Relaxed structures: Hg3Zn4Te7

The Zn and Hg atoms of Hg3Zn4Te7 were arranged in different patterns on the sites that they share. All patterns used one cell of 14 atoms with 7 of these sites, and the atoms and the lattice relaxed.

Hg3Zn4Te7 (R3m), R3m order with 43% unlike pairs, relaxed in PBEsol (VASP):
{"group": "R3m", "cell": {"a": 4.426, "c": 76.05}, "sites": [["Hg", "3a", 0, 0, 0.2137], ["Hg", "3a", 0, 0, 0.643], ["Hg", "3a", 0, 0, 0.7843], ["Te", "3a", 0, 0, 0.0358], ["Te", "3a", 0, 0, 0.177], ["Te", "3a", 0, 0, 0.3241], ["Te", "3a", 0, 0, 0.4654], ["Te", "3a", 0, 0, 0.6063], ["Te", "3a", 0, 0, 0.7476], ["Te", "3a", 0, 0, 0.8948], ["Zn", "3a", 0, 0, 0.0704], ["Zn", "3a", 0, 0, 0.3585], ["Zn", "3a", 0, 0, 0.4999], ["Zn", "3a", 0, 0, 0.9293]]}

Hg3Zn4Te7 (R3m), R3m order with 29% unlike pairs, relaxed in r2SCAN (VASP):
{"group": "R3m", "cell": {"a": 4.457, "c": 76.822}, "sites": [["Hg", "3a", 0, 0, 0.2143], ["Hg", "3a", 0, 0, 0.7848], ["Hg", "3a", 0, 0, 0.9319], ["Te", "3a", 0, 0, 0.0364], ["Te", "3a", 0, 0, 0.1775], ["Te", "3a", 0, 0, 0.3245], ["Te", "3a", 0, 0, 0.466], ["Te", "3a", 0, 0, 0.613], ["Te", "3a", 0, 0, 0.7482], ["Te", "3a", 0, 0, 0.8954], ["Zn", "3a", 0, 0, 0.0709], ["Zn", "3a", 0, 0, 0.359], ["Zn", "3a", 0, 0, 0.5005], ["Zn", "3a", 0, 0, 0.6473]]}

Hg3Zn4Te7 (R3m), R3m order with 29% unlike pairs, relaxed in PBEsol (VASP):
{"group": "R3m", "cell": {"a": 4.425, "c": 76.132}, "sites": [["Hg", "3a", 0, 0, 0.0681], ["Hg", "3a", 0, 0, 0.2151], ["Hg", "3a", 0, 0, 0.7858], ["Te", "3a", 0, 0, 0.1046], ["Te", "3a", 0, 0, 0.2518], ["Te", "3a", 0, 0, 0.3871], ["Te", "3a", 0, 0, 0.5341], ["Te", "3a", 0, 0, 0.6755], ["Te", "3a", 0, 0, 0.8225], ["Te", "3a", 0, 0, 0.9636], ["Zn", "3a", 0, 0, 0.3526], ["Zn", "3a", 0, 0, 0.4996], ["Zn", "3a", 0, 0, 0.6409], ["Zn", "3a", 0, 0, 0.929]]}

Hg3Zn4Te7 (R3m), R3m order with 14% unlike pairs, relaxed in r2SCAN (VASP):
{"group": "R3m", "cell": {"a": 4.456, "c": 76.896}, "sites": [["Hg", "3a", 0, 0, 0.2117], ["Hg", "3a", 0, 0, 0.6471], ["Hg", "3a", 0, 0, 0.9295], ["Te", "3a", 0, 0, 0.0396], ["Te", "3a", 0, 0, 0.1751], ["Te", "3a", 0, 0, 0.3281], ["Te", "3a", 0, 0, 0.4633], ["Te", "3a", 0, 0, 0.6106], ["Te", "3a", 0, 0, 0.7515], ["Te", "3a", 0, 0, 0.8929], ["Zn", "3a", 0, 0, 0.0741], ["Zn", "3a", 0, 0, 0.3624], ["Zn", "3a", 0, 0, 0.4979], ["Zn", "3a", 0, 0, 0.7859]]}

Hg3Zn4Te7 (R3m), R3m order with 14% unlike pairs, relaxed in PBEsol (VASP):
{"group": "R3m", "cell": {"a": 4.423, "c": 76.217}, "sites": [["Hg", "3a", 0, 0, 0.0706], ["Hg", "3a", 0, 0, 0.3529], ["Hg", "3a", 0, 0, 0.7883], ["Te", "3a", 0, 0, 0.1071], ["Te", "3a", 0, 0, 0.2485], ["Te", "3a", 0, 0, 0.3895], ["Te", "3a", 0, 0, 0.5367], ["Te", "3a", 0, 0, 0.6719], ["Te", "3a", 0, 0, 0.825], ["Te", "3a", 0, 0, 0.9604], ["Zn", "3a", 0, 0, 0.214], ["Zn", "3a", 0, 0, 0.5021], ["Zn", "3a", 0, 0, 0.6375], ["Zn", "3a", 0, 0, 0.9258]]}
